Relaxed structures: BaNiO3

In BaNiO3, one Ni atom in 6 was replaced by Cr, In or Pb. All runs used one cell of 30 atoms, in which the atoms and the lattice relaxed.

Cr substituting for Ni in BaNiO3 (P63mc), 1 in 6, spin-polarized, relaxed in PBEsol:
{"group": "R3", "cell": {"a": 9.703, "c": 14.271}, "sites": [["Ba", "9b", 0.0009, 0.3358, 0.8338], ["Ba", "9b", 0.0025, 0.6683, 0.3386], ["Cr", "3a", 0, 0, 0.9196], ["Ni", "3a", 0, 0, 0.0847], ["Ni", "3a", 0, 0, 0.2523], ["Ni", "3a", 0, 0, 0.4196], ["Ni", "3a", 0, 0, 0.5869], ["Ni", "3a", 0, 0, 0.7545], ["O", "9b", 0.0001, 0.1483, 0.6705], ["O", "9b", 0.0001, 0.852, 0.5032], ["O", "9b", 0.0002, 0.1519, 0.0023], ["O", "9b", 0.1482, 0.0002, 0.336], ["O", "9b", 0.1483, 0.1482, 0.1687], ["O", "9b", 0.1519, 0.1517, 0.8369]]}

In substituting for Ni in BaNiO3 (P63mc), 1 in 6, relaxed in PBEsol:
{"group": "R-3", "cell": {"a": 9.717, "c": 14.864}, "sites": [["Ba", "18f", 0.0021, 0.3384, 0.4098], ["In", "3b", 0, 0, 0.5], ["Ni", "3a", 0, 0, 0], ["Ni", "6c", 0, 0, 0.1611], ["Ni", "6c", 0, 0, 0.3235], ["O", "18f", 0.0006, 0.1573, 0.6028], ["O", "18f", 0.0006, 0.8532, 0.08], ["O", "18f", 0.0006, 0.1468, 0.2407]]}

Pb substituting for Ni in BaNiO3 (P63mc), 1 in 6, relaxed in PBEsol:
{"group": "R3", "cell": {"a": 9.764, "c": 14.962}, "sites": [["Ba", "9b", 0.0003, 0.3436, 0.8288], ["Ba", "9b", 0.0103, 0.6767, 0.3436], ["Ni", "3a", 0, 0, 0.0984], ["Ni", "3a", 0, 0, 0.2595], ["Ni", "3a", 0, 0, 0.4196], ["Ni", "3a", 0, 0, 0.5797], ["Ni", "3a", 0, 0, 0.7408], ["O", "9b", 0.0012, 0.1571, 0.0232], ["O", "9b", 0.0012, 0.8533, 0.4993], ["O", "9b", 0.0013, 0.1466, 0.6598], ["O", "9b", 0.1466, 0.1453, 0.1794], ["O", "9b", 0.1479, 0.0012, 0.3399], ["O", "9b", 0.1571, 0.156, 0.816], ["Pb", "3a", 0, 0, 0.9196]]}
